Relaxed structures: YNb

The crystal structure of YNb was changed from Cm to CuPt type or CsCl type. The composition was held, and the atoms and the lattice relaxed within each structure's symmetry.

YNb (Cm), relaxed in PBEsol (GPAW):
{"group": "Cm", "cell": {"a": 9.197, "b": 5.889, "c": 5.966, "beta": 119.43}, "sites": [["Nb", "2a", 0.3076, 0.5, 0.1573], ["Nb", "4b", 0.001, 0.2779, 0.0469], ["Y", "2a", 0.1349, 0, 0.749], ["Y", "2a", 0.2204, 0.5, 0.5874], ["Y", "2a", 0.3351, 0, 0.4126]]}

YNb (Cm), relaxed in LAK (VASP):
{"group": "Cm", "cell": {"a": 9.272, "b": 6.285, "c": 6.093, "beta": 117.87}, "sites": [["Nb", "2a", 0.3204, 0.5, 0.1689], ["Nb", "4b", 0.0044, 0.3029, 0.0446], ["Y", "2a", 0.1302, 0, 0.7484], ["Y", "2a", 0.2167, 0.5, 0.5944], ["Y", "2a", 0.3239, 0, 0.3991]]}

YNb (R-3m), unstable to distortion according to a learned potential, relaxed in PBE (VASP):
{"group": "R-3m", "cell": {"a": 3.206, "c": 15.759}, "sites": [["Nb", "3b", 0, 0, 0.5], ["Y", "3a", 0, 0, 0]]}

YNb (R-3m), unstable to distortion according to a learned potential, relaxed in LAK (VASP):
{"group": "R-3m", "cell": {"a": 3.283, "c": 16.108}, "sites": [["Nb", "3b", 0, 0, 0.5], ["Y", "3a", 0, 0, 0]]}

YNb (Pm-3m), unstable to distortion according to a learned potential, relaxed in PBE (VASP):
{"group": "Pm-3m", "cell": {"a": 3.607}, "sites": [["Nb", "1b", 0.5, 0.5, 0.5], ["Y", "1a", 0, 0, 0]]}

YNb (Pm-3m), unstable to distortion according to a learned potential, relaxed in LAK (VASP):
{"group": "Pm-3m", "cell": {"a": 3.695}, "sites": [["Nb", "1b", 0.5, 0.5, 0.5], ["Y", "1a", 0, 0, 0]]}
